Relaxed structures: CaSi2

Hydrostatic pressure was applied to CaSi2. The atoms and the lattice relaxed at each pressure.

CaSi2 (R-3m), relaxed in optB88-vdW (SIESTA):
{"group": "R-3m", "cell": {"a": 3.867, "c": 15.744}, "sites": [["Ca", "3a", 0, 0, 0], ["Si", "6c", 0, 0, 0.1987]]}

CaSi2 (R-3m), at 1 GPa, relaxed in PBEsol (our DFT code):
{"group": "R-3m", "cell": {"a": 3.792, "c": 15.583}, "sites": [["Ca", "3a", 0, 0, 0], ["Si", "6c", 0, 0, 0.1979]]}

CaSi2 (R-3m), at 1 GPa, relaxed in PBE (GPAW):
{"group": "R-3m", "cell": {"a": 3.828, "c": 15.78}, "sites": [["Ca", "3a", 0, 0, 0], ["Si", "6c", 0, 0, 0.1976]]}

CaSi2 (R-3m), at 1 GPa, relaxed in r2SCAN (our DFT code):
{"group": "R-3m", "cell": {"a": 3.82, "c": 15.728}, "sites": [["Ca", "3a", 0, 0, 0], ["Si", "6c", 0, 0, 0.1971]]}

CaSi2 (R-3m), at 2 GPa, relaxed in PBEsol (our DFT code):
{"group": "R-3m", "cell": {"a": 3.775, "c": 15.505}, "sites": [["Ca", "3a", 0, 0, 0], ["Si", "6c", 0, 0, 0.1981]]}

CaSi2 (R-3m), at 2 GPa, relaxed in PBE (GPAW):
{"group": "R-3m", "cell": {"a": 3.81, "c": 15.697}, "sites": [["Ca", "3a", 0, 0, 0], ["Si", "6c", 0, 0, 0.1978]]}

CaSi2 (R-3m), at 2 GPa, relaxed in r2SCAN (our DFT code):
{"group": "R-3m", "cell": {"a": 3.803, "c": 15.651}, "sites": [["Ca", "3a", 0, 0, 0], ["Si", "6c", 0, 0, 0.1973]]}

CaSi2 (R-3m), at 4 GPa, relaxed in PBEsol (our DFT code):
{"group": "R-3m", "cell": {"a": 3.743, "c": 15.363}, "sites": [["Ca", "3a", 0, 0, 0], ["Si", "6c", 0, 0, 0.1985]]}

CaSi2 (R-3m), at 4 GPa, relaxed in PBE (GPAW):
{"group": "R-3m", "cell": {"a": 3.777, "c": 15.547}, "sites": [["Ca", "3a", 0, 0, 0], ["Si", "6c", 0, 0, 0.1981]]}

CaSi2 (R-3m), at 4 GPa, relaxed in r2SCAN (our DFT code):
{"group": "R-3m", "cell": {"a": 3.772, "c": 15.51}, "sites": [["Ca", "3a", 0, 0, 0], ["Si", "6c", 0, 0, 0.1976]]}

CaSi2 (R-3m), at 4 GPa, relaxed in optB88-vdW (SIESTA):
{"group": "R-3m", "cell": {"a": 3.794, "c": 15.446}, "sites": [["Ca", "3a", 0, 0, 0], ["Si", "6c", 0, 0, 0.1993]]}
